Computed properties of PoTe3Se8 (P2/m)

PoTe3Se8 was built from TeSe2 (C2/m) by replacing 25% of the Te by Po in an ordered pattern.

The geometry is from r2SCAN+D3(BJ) (our DFT code, 600 eV cutoff) under symmetry constraints. Single-point runs followed with the hybrid HSE06+D3(BJ) (VASP). Values from rVV10 (our DFT code) follow a separate relaxation.

Computing times, on virtual CPUs of a shared AMD EPYC server
Method | k-points | One run
r2SCAN+D3(BJ) (our DFT code) | 6×4×2 | 62 s on 2 CPUs
rVV10 (our DFT code) | 6×4×2 | 46 s on 2 CPUs
HSE06+D3(BJ) (VASP) | 3×2×1 | not given
One run is the wall time to compute the 12-atom cell from scratch, at fixed geometry with those k-points, plus any analysis of its bands, orbitals and charges, which differs between methods.

Spin-orbit coupling is left out of the properties listed below, though the crystal holds Te. Spin-orbit coupling splits the 6p bands of Po by 2 eV or more, so the gaps, masses and densities of states of a method without it are rough.

data_PoTe3Se8
_symmetry_space_group_name_H-M 'P2/m'
_symmetry_Int_Tables_number 10
_cell_length_a 6.865
_cell_length_b 3.97
_cell_length_c 12.57
_cell_angle_alpha 90
_cell_angle_beta 100.31
_cell_angle_gamma 90
loop_
_atom_site_label
_atom_site_fract_x
_atom_site_fract_y
_atom_site_fract_z
Se1 0.1226 0 0.3664
Se2 0.6232 0.5 0.3668
Se3 0.7043 0 0.1357
Se4 0.2184 0.5 0.1372
Po1 0 0 0
Te1 0.5 0.5 0
Te2 0 0.5 0.5
Te3 0.5 0 0.5

Band gap (eV): r2SCAN+D3(BJ) gives 0.28, HSE06+D3(BJ) gives 0.54, rVV10 gives 0.00
Formation energy (eV/atom): r2SCAN+D3(BJ) gives −0.026, rVV10 gives −0.014
Volume per atom (Å³): r2SCAN+D3(BJ) gives 28.08, rVV10 gives 28.99
Bulk modulus (GPa): rVV10 gives 33

The r2SCAN+D3(BJ) gap is so narrow that the bands may be crossed or inverted. VdW-DF2 in the program VASP disagrees on the volume per atom, giving 32.07 Å³.

At 0 K, r2SCAN+D3(BJ) finds no imaginary vibration at the zone centre, though vdW-DF2 in the program VASP finds a vibration that is very soft or unstable.